Relaxed structures: W4C3

One point defect at a time was put into W4C3: C interstitial; W interstitial. The perfect cell has 28 atoms. Its lattice was held, and the atoms relaxed.

A neutral C interstitial in W4C3 (R-3m), 28-atom cell, relaxed in r2SCAN:
{"group": "R-3m", "cell": {"a": 6.044, "c": 29.915}, "sites": [["C", "3a", 0, 0, 0], ["C", "3b", 0, 0, 0.5], ["C", "6c", 0, 0, 0.2486], ["C", "9d", 0, 0.5, 0.5], ["C", "18h", 0.0041, 0.5021, 0.7453], ["W", "6c", 0, 0, 0.1225], ["W", "6c", 0, 0, 0.3729], ["W", "18h", 0.0107, 0.5054, 0.1251], ["W", "18h", 0.0168, 0.5084, 0.3713]]}

A neutral C interstitial in W4C3 (R-3m), 28-atom cell, relaxed in PBEsol:
{"group": "R-3m", "cell": {"a": 6.025, "c": 29.729}, "sites": [["C", "3a", 0, 0, 0], ["C", "3b", 0, 0, 0.5], ["C", "6c", 0, 0, 0.2509], ["C", "9e", 0, 0.5, 0], ["C", "18h", 0.004, 0.502, 0.2453], ["W", "6c", 0, 0, 0.1271], ["W", "6c", 0, 0, 0.3767], ["W", "18h", 0.0098, 0.5049, 0.6247], ["W", "18h", 0.0145, 0.5073, 0.8716]]}

A neutral W interstitial in W4C3 (R-3m), 28-atom cell, relaxed in r2SCAN:
{"group": "R-3m", "cell": {"a": 6.044, "c": 29.915}, "sites": [["C", "3b", 0, 0, 0.5], ["C", "6c", 0, 0, 0.2412], ["C", "9d", 0, 0.5, 0.5], ["C", "18h", 0.001, 0.5005, 0.2539], ["W", "3a", 0, 0, 0], ["W", "6c", 0, 0, 0.1245], ["W", "6c", 0, 0, 0.3731], ["W", "18h", 0.0196, 0.5098, 0.1244], ["W", "18h", 0.0405, 0.5203, 0.3784]]}

A neutral W interstitial in W4C3 (R-3m), 28-atom cell, relaxed in PBEsol:
{"group": "R-3m", "cell": {"a": 6.025, "c": 29.729}, "sites": [["C", "3a", 0, 0, 0], ["C", "6c", 0, 0, 0.2589], ["C", "9e", 0, 0.5, 0], ["C", "18h", 0.0017, 0.5008, 0.7541], ["W", "3b", 0, 0, 0.5], ["W", "6c", 0, 0, 0.1271], ["W", "6c", 0, 0, 0.3761], ["W", "18h", 0.0185, 0.5092, 0.6245], ["W", "18h", 0.0402, 0.5201, 0.8787]]}
